Monoclinic NiIrCl6 from first principles

This crystal was built from NiRuCl6 (C2; itself made from IrCl3 by substitution) by replacing Ru by Ir.

How was it computed?
The geometry is from PBE+D3(BJ) (VASP, 450 eV cutoff) under symmetry constraints. Single-point runs followed with r2SCAN (VASP).

Computing times, on virtual CPUs of a shared server
Method | k-points | One run
PBE+D3(BJ) (VASP) | 8×8×7 | 3 min on 8 CPUs
r2SCAN (VASP) | 8×8×7 | 10 min on 16 CPUs
One run is the wall time to compute the 8-atom cell from scratch, at fixed geometry with those k-points, plus any analysis of its bands, orbitals and charges, which differs between methods.

The density of states is a broadened average over interpolated bands, and can be 20% or more from the value at the Fermi level itself. PBE+D3(BJ) often misses the gap of magnetic compounds like this one. Bulk NiIrCl6 was computed with one antiparallel order, which can lower its symmetry. At its relaxed geometry under PBE+D3(BJ), the parallel order ends within 15 meV per magnetic atom, so the true order is left open.

Where are the atoms?
The crystal is monoclinic (C2). Its primitive cell in JSON:
{"lattice_angstrom": [[2.9837, -5.1688, -0.0188], [2.9837, 5.1688, -0.0188], [-1.9289, 0.0, 5.6111]], "species": ["Cl", "Cl", "Cl", "Cl", "Cl", "Cl", "Ni", "Ir"], "fractional": [[0.9266, 0.578, 0.2324], [0.422, 0.0734, 0.7676], [0.7744, 0.7727, 0.7655], [0.2273, 0.2256, 0.2345], [0.5744, 0.9246, 0.2322], [0.0754, 0.4256, 0.7678], [0.8334, 0.1666, 0.0], [0.1666, 0.8334, 0.0]]}

What does the calculation predict?
Property | Method and value
Formation energy (eV/atom) | PBE+D3(BJ) gives −0.620
Spin moment per atom (μB) | PBE+D3(BJ) gives 0.13, r2SCAN gives 0.12
Volume per atom (Å³) | PBE+D3(BJ) gives 21.59
Density of states at E_F (states/eV per atom) | PBE+D3(BJ) gives 0.64, r2SCAN gives 0.58

It has no band gap in PBE+D3(BJ), and the states at the Fermi level are mainly Ir d and Cl p. Local-orbital LDA in the program SIESTA disagrees on the volume per atom, giving 19.89 Å³.